Relaxed structures: RbScGeCl6

In RbScGeCl6, a fraction x of the Cl atoms was replaced by Br. Every composition used one cell of 9 atoms with 6 of these sites, and the atoms and the lattice relaxed.

RbScGeCl6 (P312), relaxed in PBEsol (our DFT code):
{"group": "P312", "cell": {"a": 6.685, "c": 7.156}, "sites": [["Cl", "6l", 0.0177, 0.3793, 0.2992], ["Ge", "1f", "2/3", "1/3", 0.5], ["Rb", "1a", 0, 0, 0], ["Sc", "1d", "1/3", "2/3", 0.5]]}

RbScGeCl6 (P312), relaxed in LDA (VASP):
{"group": "P312", "cell": {"a": 6.617, "c": 6.769}, "sites": [["Cl", "6l", 0.0171, 0.3816, 0.2882], ["Ge", "1f", "2/3", "1/3", 0.5], ["Rb", "1a", 0, 0, 0], ["Sc", "1d", "1/3", "2/3", 0.5]]}

RbScGeCl6 (P312), relaxed in r2SCAN+D3(BJ) (our DFT code):
{"group": "P312", "cell": {"a": 6.722, "c": 7.032}, "sites": [["Cl", "6l", 0.0176, 0.3803, 0.2939], ["Ge", "1f", "2/3", "1/3", 0.5], ["Rb", "1a", 0, 0, 0], ["Sc", "1d", "1/3", "2/3", 0.5]]}

RbScGeCl6 (P312), relaxed in mBEEF (VASP):
{"group": "P312", "cell": {"a": 6.799, "c": 7.116}, "sites": [["Cl", "6l", 0.0173, 0.3831, 0.2949], ["Ge", "1f", "2/3", "1/3", 0.5], ["Rb", "1a", 0, 0, 0], ["Sc", "1d", "1/3", "2/3", 0.5]]}

RbScGeCl6 (P312), relaxed in vdW-DF-cx (SIESTA):
{"group": "P312", "cell": {"a": 6.802, "c": 6.784}, "sites": [["Cl", "6l", 0.0204, 0.3915, 0.2829], ["Ge", "1f", "2/3", "1/3", 0.5], ["Rb", "1a", 0, 0, 0], ["Sc", "1d", "1/3", "2/3", 0.5]]}

RbScGeBr2Cl4 (C2), relaxed in PBEsol (our DFT code):
{"group": "C2", "cell": {"a": 6.877, "b": 11.577, "c": 7.269, "beta": 93.48}, "sites": [["Br", "4c", 0.2116, 0.8164, 0.7258], ["Cl", "4c", 0.1447, 0.4871, 0.6927], ["Cl", "4c", 0.1875, 0.186, 0.6898], ["Ge", "2b", 0, 0.6644, 0.5], ["Rb", "2a", 0, 0.0267, 0], ["Sc", "2b", 0, 0.3298, 0.5]]}

RbScGeBr2Cl4 (C2), relaxed in vdW-DF-cx (SIESTA):
{"group": "C2", "cell": {"a": 7.022, "b": 11.677, "c": 6.96, "beta": 93.67}, "sites": [["Br", "4c", 0.2195, 0.8134, 0.7425], ["Cl", "4c", 0.1332, 0.4862, 0.7092], ["Cl", "4c", 0.1894, 0.189, 0.6986], ["Ge", "2b", 0, 0.6668, 0.5], ["Rb", "2a", 0, 0.0256, 0], ["Sc", "2b", 0, 0.3305, 0.5]]}

RbScGeBr3Cl3 (P1), relaxed in PBEsol (our DFT code):
9
Lattice="3.438 0.0243 5.9285 -6.8436 -0.0034 -0.0187 -0.0036 -7.3162 -0.0278" pbc="T T T"
Rb -0.325 -7.247 -0.023
Br -4.275 -5.314 0.072
Cl -2.501 -2.324 0.07
Sc -3.359 -3.699 1.949
Br -5.477 -2.104 2.064
Cl -1.322 -5.068 2.155
Cl -4.528 -5.048 3.64
Br -2.177 -2.078 3.694
Ge 0.042 -3.643 3.932

RbScGeBr3Cl3 (P1), relaxed in LDA (VASP) (doubtful: it relaxed to a cell whose proportions differ from the given one's by over 8%):
9
Lattice="3.3655 0.0066 6.0152 -6.6751 0.0147 -0.0328 0.0144 -6.5657 -0.02" pbc="T T T"
Rb -0.269 -6.134 -0.01
Br -3.825 -5.005 0.022
Cl -2.205 -2.033 0.174
Br -5.428 -1.832 1.871
Sc -3.268 -3.272 1.961
Cl -1.35 -4.735 2.534
Cl -4.632 -4.749 3.401
Br -2.288 -1.74 3.822
Ge 0.057 -3.236 4.008

RbScGeBr3Cl3 (P1), relaxed in r2SCAN+D3(BJ) (our DFT code):
9
Lattice="3.4555 0.0194 5.9679 -6.894 -0.0135 -0.0098 -0.0148 -7.1569 -0.0162" pbc="T T T"
Rb -0.337 -7.114 -0.015
Br -4.322 -5.263 0.087
Cl -2.562 -2.241 0.078
Sc -3.4 -3.641 1.972
Br -5.516 -2.01 2.133
Cl -1.34 -4.995 2.165
Cl -4.544 -4.986 3.682
Br -2.175 -1.982 3.706
Ge 0.02 -3.559 3.967

RbScGeBr3Cl3 (P1), relaxed in mBEEF (VASP):
9
Lattice="3.498 -0.0011 6.0514 -7.0078 0.0025 0.0069 0.0021 -7.1539 -0.0012" pbc="T T T"
Br -4.341 -5.241 0.083
Cl -2.606 -2.231 0.108
Sc -3.461 -3.621 2.038
Br -5.592 -2.004 2.189
Cl -1.393 -5.009 2.254
Cl -4.671 -5.011 3.704
Br -2.202 -1.983 3.763
Ge 0.03 -3.576 4.055
Rb 3.199 -7.083 6.039

RbScGeBr5Cl (P1), relaxed in PBEsol (our DFT code):
9
Lattice="3.4994 -0.0873 5.9588 -7.0136 0.1526 0.0085 0.1626 -7.4709 0.0134" pbc="T T T"
Rb -6.705 -7.224 0.023
Cl -4.337 -5.043 0.118
Br -2.454 -2.145 0.096
Sc -3.456 -3.706 1.98
Br -5.566 -2.111 2.143
Br -1.369 -5.301 2.165
Br 2.287 -5.381 3.709
Br -2.22 -2.205 3.775
Ge 0.062 -3.739 3.978

RbScGeBr6 (P312), relaxed in LDA (VASP):
{"group": "P312", "cell": {"a": 6.971, "c": 7.017}, "sites": [["Br", "6l", 0.0141, 0.3829, 0.2806], ["Ge", "1f", "2/3", "1/3", 0.5], ["Rb", "1a", 0, 0, 0], ["Sc", "1d", "1/3", "2/3", 0.5]]}

RbScGeBr6 (P312), relaxed in r2SCAN+D3(BJ) (our DFT code):
{"group": "P312", "cell": {"a": 7.066, "c": 7.349}, "sites": [["Br", "6l", 0.0144, 0.3781, 0.2889], ["Ge", "1f", "2/3", "1/3", 0.5], ["Rb", "1a", 0, 0, 0], ["Sc", "1d", "1/3", "2/3", 0.5]]}

RbScGeBr6 (P312), relaxed in mBEEF (VASP):
{"group": "P312", "cell": {"a": 7.185, "c": 7.328}, "sites": [["Br", "6l", 0.0144, 0.3835, 0.2874], ["Ge", "1f", "2/3", "1/3", 0.5], ["Rb", "1a", 0, 0, 0], ["Sc", "1d", "1/3", "2/3", 0.5]]}

RbScGeBr6 (P312), relaxed in vdW-DF-cx (SIESTA):
{"group": "P312", "cell": {"a": 7.134, "c": 7.157}, "sites": [["Br", "6l", 0.0167, 0.3882, 0.2798], ["Ge", "1f", "2/3", "1/3", 0.5], ["Rb", "1a", 0, 0, 0], ["Sc", "1d", "1/3", "2/3", 0.5]]}
